Relaxed structures: Cu2WS4

In Cu2WS4, a fraction x of the Cu atoms was replaced by Ag. Every composition used one cell of 7 atoms with 2 of these sites, and the atoms and the lattice relaxed.

Cu2WS4 (I-42m), relaxed in LDA (GPAW):
{"group": "I-42m", "cell": {"a": 5.306, "c": 9.763}, "sites": [["Cu", "4c", 0, 0.5, 0], ["S", "8i", 0.241, 0.241, 0.8685], ["W", "2a", 0, 0, 0]]}

Cu2WS4 (I-42m), relaxed in vdW-DF3-opt1 (Quantum ESPRESSO):
{"group": "I-42m", "cell": {"a": 5.368, "c": 9.928}, "sites": [["Cu", "4c", 0, 0.5, 0], ["S", "8i", 0.2405, 0.2405, 0.8689], ["W", "2a", 0, 0, 0]]}

CuAgWS4 (I222), relaxed in rVV10 (our DFT code):
{"group": "I222", "cell": {"a": 5.516, "b": 5.951, "c": 9.868}, "sites": [["Ag", "2d", 0, 0.5, 0], ["Cu", "2b", 0, 0.5, 0.5], ["S", "8k", 0.2414, 0.2077, 0.1372], ["W", "2a", 0, 0, 0]]}

CuAgWS4 (I222), relaxed in LDA (GPAW):
{"group": "I222", "cell": {"a": 5.352, "b": 5.687, "c": 9.619}, "sites": [["Ag", "2d", 0, 0.5, 0], ["Cu", "2b", 0, 0.5, 0.5], ["S", "8k", 0.2444, 0.2137, 0.1378], ["W", "2a", 0, 0, 0]]}

CuAgWS4 (I222), relaxed in vdW-DF3-opt1 (Quantum ESPRESSO):
{"group": "I222", "cell": {"a": 5.416, "b": 5.8, "c": 9.762}, "sites": [["Ag", "2d", 0, 0.5, 0], ["Cu", "2b", 0, 0.5, 0.5], ["S", "8k", 0.244, 0.2112, 0.1375], ["W", "2a", 0, 0, 0]]}

Ag2WS4 (I-42m), relaxed in LDA (GPAW):
{"group": "I-42m", "cell": {"a": 5.726, "c": 9.503}, "sites": [["Ag", "4c", 0, 0.5, 0], ["S", "8i", 0.2168, 0.2168, 0.8555], ["W", "2a", 0, 0, 0]]}
